Relaxed structures: Ti4AuAg

In Ti4AuAg, every Au atom was replaced by Li, Cu or Cd. Each began in the structure of Ti4AuAg, and the atoms and the lattice relaxed within its symmetry.

Ti4AuAg (P4/mmm), relaxed in AM05 (VASP):
{"group": "P4/mmm", "cell": {"a": 2.944, "c": 11.474}, "sites": [["Ag", "1a", 0, 0, 0], ["Au", "1d", 0.5, 0.5, 0.5], ["Ti", "2g", 0, 0, 0.3329], ["Ti", "2h", 0.5, 0.5, 0.1722]]}

Ti4AuAg (P4/mmm), relaxed in BEEF-vdW (VASP):
{"group": "P4/mmm", "cell": {"a": 2.987, "c": 11.755}, "sites": [["Ag", "1a", 0, 0, 0], ["Au", "1d", 0.5, 0.5, 0.5], ["Ti", "2g", 0, 0, 0.3318], ["Ti", "2h", 0.5, 0.5, 0.1747]]}

Ti4LiAg (P4/mmm), relaxed in AM05 (VASP):
{"group": "P4/mmm", "cell": {"a": 2.808, "c": 13.234}, "sites": [["Ag", "1a", 0, 0, 0], ["Li", "1d", 0.5, 0.5, 0.5], ["Ti", "2g", 0, 0, 0.3053], ["Ti", "2h", 0.5, 0.5, 0.162]]}

Ti4LiAg (P4/mmm), relaxed in BEEF-vdW (VASP):
{"group": "P4/mmm", "cell": {"a": 2.855, "c": 13.199}, "sites": [["Ag", "1a", 0, 0, 0], ["Li", "1d", 0.5, 0.5, 0.5], ["Ti", "2g", 0, 0, 0.3126], ["Ti", "2h", 0.5, 0.5, 0.1687]]}

Ti4LiAg (P4/mmm), relaxed in r2SCAN (our DFT code):
{"group": "P4/mmm", "cell": {"a": 2.837, "c": 13.387}, "sites": [["Ag", "1a", 0, 0, 0], ["Li", "1d", 0.5, 0.5, 0.5], ["Ti", "2g", 0, 0, 0.3035], ["Ti", "2h", 0.5, 0.5, 0.1615]]}

Ti4CuAg (P4/mmm), relaxed in AM05 (VASP):
{"group": "P4/mmm", "cell": {"a": 2.903, "c": 11.195}, "sites": [["Ag", "1a", 0, 0, 0], ["Cu", "1d", 0.5, 0.5, 0.5], ["Ti", "2g", 0, 0, 0.3474], ["Ti", "2h", 0.5, 0.5, 0.181]]}

Ti4CuAg (P4/mmm), relaxed in BEEF-vdW (VASP):
{"group": "P4/mmm", "cell": {"a": 2.943, "c": 11.464}, "sites": [["Ag", "1a", 0, 0, 0], ["Cu", "1d", 0.5, 0.5, 0.5], ["Ti", "2g", 0, 0, 0.347], ["Ti", "2h", 0.5, 0.5, 0.1839]]}

Ti4CdAg (P4/mmm), relaxed in AM05 (VASP):
{"group": "P4/mmm", "cell": {"a": 2.845, "c": 12.714}, "sites": [["Ag", "1a", 0, 0, 0], ["Cd", "1d", 0.5, 0.5, 0.5], ["Ti", "2g", 0, 0, 0.3157], ["Ti", "2h", 0.5, 0.5, 0.1646]]}

Ti4CdAg (P4/mmm), relaxed in BEEF-vdW (VASP):
{"group": "P4/mmm", "cell": {"a": 2.896, "c": 12.98}, "sites": [["Ag", "1a", 0, 0, 0], ["Cd", "1d", 0.5, 0.5, 0.5], ["Ti", "2g", 0, 0, 0.3142], ["Ti", "2h", 0.5, 0.5, 0.1668]]}

Ti4CdAg (P4/mmm), relaxed in r2SCAN (our DFT code):
{"group": "P4/mmm", "cell": {"a": 2.875, "c": 12.81}, "sites": [["Ag", "1a", 0, 0, 0], ["Cd", "1d", 0.5, 0.5, 0.5], ["Ti", "2g", 0, 0, 0.315], ["Ti", "2h", 0.5, 0.5, 0.1647]]}

Ti4CuAg (P4/mmm), held on the lattice of Ti4AuAg, relaxed in PBEsol (our DFT code):
{"group": "P4/mmm", "cell": {"a": 2.95, "c": 11.444}, "sites": [["Ag", "1a", 0, 0, 0], ["Cu", "1d", 0.5, 0.5, 0.5], ["Ti", "2g", 0, 0, 0.3475], ["Ti", "2h", 0.5, 0.5, 0.1823]]}

Ti4CuAg (P4/mmm), held on the lattice of Ti4AuAg, relaxed in AM05 (VASP):
{"group": "P4/mmm", "cell": {"a": 2.945, "c": 11.469}, "sites": [["Ag", "1a", 0, 0, 0], ["Cu", "1d", 0.5, 0.5, 0.5], ["Ti", "2g", 0, 0, 0.3473], ["Ti", "2h", 0.5, 0.5, 0.1822]]}

Ti4CuAg (P4/mmm), held on the lattice of Ti4AuAg, relaxed in BEEF-vdW (VASP):
{"group": "P4/mmm", "cell": {"a": 2.987, "c": 11.755}, "sites": [["Ag", "1a", 0, 0, 0], ["Cu", "1d", 0.5, 0.5, 0.5], ["Ti", "2g", 0, 0, 0.3469], ["Ti", "2h", 0.5, 0.5, 0.1859]]}
